Relaxed structures: InAl2P3

In InAl2P3, one P atom in 24 (site 3 of 3) was replaced by S or As. All runs used one cell of 48 atoms, in which the atoms and the lattice relaxed.

InAl2P3 (Cc), relaxed in r2SCAN:
{"group": "Cc", "cell": {"a": 6.87, "b": 11.916, "c": 6.865, "beta": 109.34}, "sites": [["Al", "4a", 0.4994, 0.2465, 0.9996], ["Al", "4a", 0.4998, 0.0828, 0.5002], ["In", "4a", 0.0001, 0.0863, 0.0002], ["P", "4a", 0.363, 0.407, 0.1095], ["P", "4a", 0.3669, 0.2391, 0.6312], ["P", "4a", 0.3933, 0.0821, 0.1329]]}

S substituting for P (site 3 of 3) in InAl2P3 (Cc), 1 in 24, relaxed in r2SCAN:
48
Lattice="5.6916 -5.9577 -6.4578 -5.6993 -5.9635 6.4563 -8.0274 5.9546 -6.4733" pbc="T T T"
Al -0.024 -2.935 -9.683
In -3.53 -1.159 -9.668
P -3.566 -4.981 -7.33
P 3.28 -4.978 -7.308
P -6.813 -2.84 -7.307
P 0.046 -2.849 -7.305
P -6.999 0.974 -7.326
P -3.404 -1.093 -7.164
In -1.166 -4.93 -6.467
Al -4.587 -3.024 -6.471
Al 2.265 -3.013 -6.45
Al -1.156 -0.988 -6.461
In -4.608 1.04 -6.461
P -4.724 -6.935 -4.106
P 2.148 -6.931 -4.09
P -4.534 -3.108 -4.089
P 2.363 -3.125 -4.068
P -8.122 -0.993 -4.103
P -1.266 -0.986 -4.087
P -7.931 2.822 -4.094
S -7.973 -4.851 -3.95
P -1.115 -4.847 -3.941
P -4.531 1.114 -3.937
Al 1.126 -8.902 -3.224
In -2.314 -6.978 -3.243
Al -5.708 -4.967 -3.23
Al 1.123 -4.966 -3.224
Al -9.162 -2.916 -3.23
Al -2.304 -2.942 -3.23
In -5.724 -1.019 -3.24
Al -9.17 0.969 -3.244
Al -2.285 0.986 -3.236
P -5.851 -4.98 -0.874
P -9.075 -2.865 -0.864
P -2.227 -2.852 -0.85
P -2.253 -7.069 -0.714
P -12.531 -1.129 -0.711
P -5.675 -1.11 -0.713
In -0.003 -10.892 -0.132
Al -0.014 -6.939 -0.002
In -3.443 -4.933 -0.02
Al -6.858 -3.02 0.002
Al -0.009 -3.029 -0.001
Al -10.281 -0.991 -0.024
Al -3.435 -0.996 -0.008
P -6.789 -3.106 2.383
P -3.382 -4.852 2.514
In -4.559 -6.996 3.219

S substituting for P (site 3 of 3) in InAl2P3 (Cc), 1 in 24, relaxed in PBEsol:
48
Lattice="5.6785 -5.9399 -6.4445 -5.6855 -5.9456 6.4435 -8.0023 5.9374 -6.4547" pbc="T T T"
Al -0.02 -2.927 -9.66
In -3.512 -1.153 -9.642
P -3.548 -4.964 -7.313
P 3.277 -4.962 -7.29
P -6.792 -2.831 -7.286
P 0.046 -2.844 -7.287
P -6.971 0.974 -7.305
P -3.393 -1.082 -7.144
Al -4.57 -3.012 -6.456
In -1.16 -4.913 -6.45
Al 2.26 -3.001 -6.435
Al -1.147 -0.984 -6.444
In -4.592 1.039 -6.44
P -4.704 -6.916 -4.096
P 2.148 -6.91 -4.08
P -4.523 -3.094 -4.08
P 2.354 -3.113 -4.059
P -8.091 -0.99 -4.09
P -1.255 -0.985 -4.075
P -7.907 2.815 -4.082
S -7.955 -4.848 -3.941
P -1.114 -4.839 -3.932
P -4.516 1.105 -3.925
Al 1.124 -8.876 -3.215
In -2.308 -6.958 -3.232
Al -5.692 -4.954 -3.222
Al 1.121 -4.952 -3.216
Al -9.134 -2.91 -3.221
Al -2.299 -2.935 -3.222
In -5.706 -1.017 -3.227
Al -9.143 0.965 -3.234
Al -2.272 0.982 -3.226
P -5.831 -4.963 -0.87
P -9.05 -2.861 -0.858
P -2.224 -2.847 -0.848
P -2.25 -7.041 -0.713
P -12.497 -1.121 -0.705
P -5.662 -1.1 -0.71
In -0.001 -10.857 -0.125
Al -0.013 -6.915 -0.003
In -3.435 -4.916 -0.018
Al -6.839 -3.009 0.006
Al -0.012 -3.02 -0.002
Al -10.248 -0.987 -0.023
Al -3.423 -0.992 -0.006
P -6.773 -3.092 2.381
P -3.378 -4.844 2.507
In -4.546 -6.976 3.218

S substituting for P (site 3 of 3) in InAl2P3 (Cc), 1 in 24, relaxed in HSE06:
48
Lattice="5.686 -5.952 -6.4594 -5.6978 -5.9641 6.4601 -8.0095 5.9504 -6.4675" pbc="T T T"
Al -0.018 -2.932 -9.683
In -3.517 -1.161 -9.659
P -3.556 -4.979 -7.324
P 3.282 -4.974 -7.307
P -6.801 -2.84 -7.302
P 0.047 -2.849 -7.304
P -6.981 0.973 -7.319
P -3.397 -1.09 -7.16
In -1.16 -4.926 -6.463
Al -4.576 -3.021 -6.468
Al 2.265 -3.01 -6.451
Al -1.15 -0.986 -6.458
In -4.594 1.041 -6.454
P -4.714 -6.934 -4.1
P 2.148 -6.928 -4.089
P -4.529 -3.106 -4.086
P 2.358 -3.121 -4.069
P -8.105 -0.995 -4.095
P -1.258 -0.987 -4.084
P -7.919 2.819 -4.089
S -7.964 -4.855 -3.945
P -1.115 -4.848 -3.94
P -4.522 1.109 -3.934
Al 1.125 -8.898 -3.223
In -2.31 -6.974 -3.236
Al -5.7 -4.967 -3.224
Al 1.122 -4.964 -3.224
Al -9.147 -2.917 -3.225
Al -2.3 -2.942 -3.228
In -5.712 -1.02 -3.234
Al -9.155 0.967 -3.236
Al -2.276 0.985 -3.233
P -5.843 -4.98 -0.868
P -9.065 -2.87 -0.858
P -2.228 -2.854 -0.848
P -2.254 -7.065 -0.712
P -12.516 -1.13 -0.704
P -5.67 -1.109 -0.711
In -0.004 -10.884 -0.127
Al -0.016 -6.935 0
In -3.439 -4.931 -0.015
Al -6.849 -3.02 0.007
Al -0.01 -3.026 -0.001
Al -10.267 -0.994 -0.018
Al -3.43 -0.994 -0.005
P -6.784 -3.105 2.387
P -3.383 -4.856 2.515
In -4.554 -6.994 3.226

As substituting for P (site 3 of 3) in InAl2P3 (Cc), 1 in 24, relaxed in r2SCAN:
48
Lattice="5.7124 -5.9694 -6.4786 -5.7003 -5.962 6.4825 -8.0506 5.976 -6.4977" pbc="T T T"
Al -0.029 -2.94 -9.725
In -3.502 -1.07 -9.719
P 3.297 -4.986 -7.359
P -6.823 -2.841 -7.356
P -7.012 0.989 -7.359
P -3.564 -4.978 -7.346
P 0.046 -2.854 -7.338
P -3.421 -1.106 -7.19
In -1.164 -4.933 -6.485
Al -4.603 -3.022 -6.481
Al 2.274 -3.024 -6.486
Al -1.167 -0.989 -6.49
In -4.612 1.036 -6.498
Al -8.043 2.952 -6.496
P -4.681 -6.947 -4.101
P 2.163 -6.949 -4.108
P -4.51 -3.098 -4.094
P 2.336 -3.104 -4.098
P -8.142 -0.956 -4.115
P -1.268 -0.973 -4.109
P -7.965 2.857 -4.108
P -1.108 -4.856 -3.954
As -7.984 -4.848 -3.957
P -4.563 1.11 -3.967
Al -9.175 1.003 -3.25
Al -2.315 0.992 -3.259
Al 1.143 -8.909 -3.242
In -2.283 -6.999 -3.244
Al -5.673 -4.975 -3.223
Al 1.139 -4.976 -3.242
Al -9.209 -2.88 -3.229
Al -2.287 -2.935 -3.24
In -5.744 -1.028 -3.249
P -2.218 -2.852 -0.852
P -5.822 -4.98 -0.849
P -9.103 -2.838 -0.847
P -2.238 -7.069 -0.711
P -12.555 -1.099 -0.736
P -5.687 -1.1 -0.717
In 0.006 -10.905 -0.051
Al 0.01 -6.958 0
In -3.423 -4.932 0.009
Al -6.87 -3.018 -0.005
Al -10.312 -0.973 -0.004
Al -3.435 -0.987 -0.01
P -6.793 -3.109 2.381
P -3.372 -4.854 2.537
In -4.571 -6.988 3.233

As substituting for P (site 3 of 3) in InAl2P3 (Cc), 1 in 24, relaxed in PBEsol:
48
Lattice="5.7129 -5.9489 -6.4776 -5.7076 -5.945 6.4787 -8.0224 5.9511 -6.4672" pbc="T T T"
Al -0.012 -2.934 -9.705
In -3.478 -1.068 -9.692
P 3.311 -4.969 -7.351
P -3.54 -4.964 -7.326
P 0.054 -2.851 -7.321
P -6.805 -2.841 -7.325
P -6.982 0.981 -7.33
P -3.405 -1.101 -7.172
In -1.151 -4.92 -6.468
Al -4.584 -3.015 -6.458
Al 2.283 -3.013 -6.478
Al -1.152 -0.985 -6.475
In -4.593 1.029 -6.475
Al -8.017 2.939 -6.466
P -4.664 -6.931 -4.084
P 2.17 -6.928 -4.106
P -4.504 -3.09 -4.073
P 2.333 -3.091 -4.093
P -8.116 -0.965 -4.09
P -1.252 -0.973 -4.097
P -7.949 2.848 -4.08
P -4.552 1.097 -3.955
As -7.969 -4.843 -3.936
P -1.104 -4.849 -3.948
Al 1.142 -8.881 -3.241
In -2.276 -6.979 -3.233
Al -5.662 -4.967 -3.206
Al 1.142 -4.964 -3.239
Al -9.19 -2.881 -3.207
Al -2.279 -2.929 -3.232
In -5.729 -1.028 -3.228
Al -9.151 0.991 -3.227
Al -2.306 0.984 -3.247
P -5.808 -4.966 -0.837
P -9.094 -2.838 -0.826
P -2.221 -2.849 -0.845
P -2.241 -7.043 -0.711
P -12.537 -1.097 -0.713
P -5.679 -1.094 -0.709
In 0.001 -10.87 -0.049
Al 0.004 -6.934 -0.002
In -3.42 -4.919 0.017
Al -6.86 -3.008 0.006
Al -10.296 -0.971 0.017
Al -3.429 -0.983 -0.004
P -6.796 -3.102 2.392
P -3.375 -4.845 2.535
In -4.573 -6.967 3.235
